Crystal record: Na2NiO6 (R-3)

Na2NiO6 was derived from Na2PdO6 (R-3; itself made from K2PtO6 by substitution) by replacing Pd by Ni.

How was it computed?
The geometry is from PBE (GPAW, 800 eV cutoff) under symmetry constraints. Values from the machine-learned potential PET-OMat-S follow a separate relaxation.

Computing times, on virtual CPUs of a shared server
Method | k-points | One run
PBE (GPAW) | 7×7×7 | 2 min on 8 CPUs
PET-OMat-S | n/a | under 1 s on 1 CPU
One run is the wall time to compute the 9-atom cell from scratch, at fixed geometry with those k-points, plus any analysis of its bands, orbitals and charges, which differs between methods.

A machine-learned potential finds that this structure, once disturbed, distorts and gains at least 35 meV per atom. The density of states is a broadened average over interpolated bands, and can be 20% or more from the value at the Fermi level itself. PBE often misses the gap of magnetic compounds like this one. The spins were started parallel, and another order may lie lower.

What does the calculation predict?
Formation energy (eV/atom): PBE gives −0.652
Spin moment per atom (μB): PBE gives 0.11
Volume per atom (Å³): PBE gives 11.05, PET-OMat-S gives 11.83
Density of states at E_F (states/eV per atom): PBE gives 0.44

It has no band gap in PBE, and the states at the Fermi level are mainly O p and Ni d.

What is known of its stability?
At 0 K, PET-OMat-S finds it unstable against strain.

Where are the atoms?
The crystal is trigonal (R-3). Its primitive cell in JSON:
{"lattice_angstrom": [[3.0942, 1.7864, 2.9982], [-3.0942, 1.7864, 2.9982], [0.0, -3.5729, 2.9982]], "species": ["O", "O", "O", "O", "O", "O", "Na", "Na", "Ni"], "fractional": [[0.8961, 0.4052, 0.0643], [0.0643, 0.8961, 0.4052], [0.4052, 0.0643, 0.8961], [0.1039, 0.5948, 0.9357], [0.9357, 0.1039, 0.5948], [0.5948, 0.9357, 0.1039], [0.3344, 0.3344, 0.3344], [0.6656, 0.6656, 0.6656], [0.0, 0.0, 0.0]]}